Relaxed structures: BaRu2BP

One point defect at a time was put into BaRu2BP: Ru-on-P antisite; B interstitial; O interstitial. The perfect cell has 25 atoms. Its lattice was held, and the atoms relaxed.

A neutral Ru-on-P antisite in BaRu2BP (I4mm), 25-atom cell, relaxed in r2SCAN:
{"group": "I4", "cell": {"a": 9.028, "c": 11.549}, "sites": [["B", "2a", 0, 0, 0.0572], ["B", "8c", 0.1012, 0.3004, 0.5857], ["Ba", "2a", 0, 0, 0.4014], ["Ba", "8c", 0.104, 0.3084, 0.8979], ["P", "8c", 0.0996, 0.2969, 0.2325], ["Ru", "2a", 0, 0, 0.7752], ["Ru", "4b", 0, 0.5, 0.1419], ["Ru", "8c", 0.0973, 0.8032, 0.645], ["Ru", "8c", 0.1001, 0.8018, 0.1366]]}

A neutral Ru-on-P antisite in BaRu2BP (I4mm), 25-atom cell, relaxed in PBEsol:
{"group": "I4", "cell": {"a": 8.971, "c": 11.328}, "sites": [["B", "2a", 0, 0, 0.0345], ["B", "8c", 0.1004, 0.297, 0.5866], ["Ba", "2a", 0, 0, 0.4037], ["Ba", "8c", 0.1075, 0.3132, 0.8976], ["P", "8c", 0.0978, 0.2939, 0.2322], ["Ru", "2a", 0, 0, 0.7953], ["Ru", "4b", 0, 0.5, 0.1413], ["Ru", "8c", 0.0961, 0.8049, 0.6518], ["Ru", "8c", 0.1001, 0.8032, 0.1299]]}

A neutral B interstitial in BaRu2BP (I4mm), 25-atom cell, relaxed in r2SCAN:
{"group": "I4", "cell": {"a": 9.028, "c": 11.549}, "sites": [["B", "2a", 0, 0, 0.71], ["B", "2a", 0, 0, 0.8508], ["B", "8c", 0.1, 0.2984, 0.3939], ["Ba", "2a", 0, 0, 0.2045], ["Ba", "8c", 0.1069, 0.3127, 0.7034], ["P", "2a", 0, 0, 0.5496], ["P", "8c", 0.0983, 0.295, 0.0377], ["Ru", "4b", 0, 0.5, 0.4483], ["Ru", "8c", 0.0994, 0.8002, 0.4513], ["Ru", "8c", 0.0998, 0.8012, 0.9416]]}

A neutral B interstitial in BaRu2BP (I4mm), 25-atom cell, relaxed in PBEsol:
{"group": "I4", "cell": {"a": 8.971, "c": 11.328}, "sites": [["B", "2a", 0, 0, 0.7118], ["B", "2a", 0, 0, 0.8547], ["B", "8c", 0.1002, 0.2991, 0.3905], ["Ba", "2a", 0, 0, 0.2045], ["Ba", "8c", 0.1061, 0.3118, 0.7033], ["P", "2a", 0, 0, 0.5482], ["P", "8c", 0.0988, 0.2959, 0.041], ["Ru", "4b", 0, 0.5, 0.4479], ["Ru", "8c", 0.0995, 0.8014, 0.9425], ["Ru", "8c", 0.0997, 0.7999, 0.4496]]}

A neutral O interstitial in BaRu2BP (I4mm), 25-atom cell, relaxed in r2SCAN:
{"group": "I4", "cell": {"a": 9.028, "c": 11.549}, "sites": [["B", "2a", 0, 0, 0.9017], ["B", "8c", 0.1008, 0.3031, 0.3898], ["Ba", "2a", 0, 0, 0.2052], ["Ba", "8c", 0.0956, 0.2921, 0.7049], ["O", "2a", 0, 0, 0.6649], ["P", "2a", 0, 0, 0.5254], ["P", "8c", 0.102, 0.3019, 0.0432], ["Ru", "4b", 0, 0.5, 0.4485], ["Ru", "8c", 0.0996, 0.7994, 0.9525], ["Ru", "8c", 0.1015, 0.7981, 0.4419]]}

A neutral O interstitial in BaRu2BP (I4mm), 25-atom cell, relaxed in PBEsol:
{"group": "I4", "cell": {"a": 8.971, "c": 11.328}, "sites": [["B", "2a", 0, 0, 0.899], ["B", "8c", 0.1009, 0.3031, 0.3868], ["Ba", "2a", 0, 0, 0.2052], ["Ba", "8c", 0.0958, 0.2922, 0.705], ["O", "2a", 0, 0, 0.67], ["P", "2a", 0, 0, 0.5273], ["P", "8c", 0.1019, 0.302, 0.0457], ["Ru", "4b", 0, 0.5, 0.4482], ["Ru", "8c", 0.0997, 0.7994, 0.9523], ["Ru", "8c", 0.1015, 0.7979, 0.4414]]}
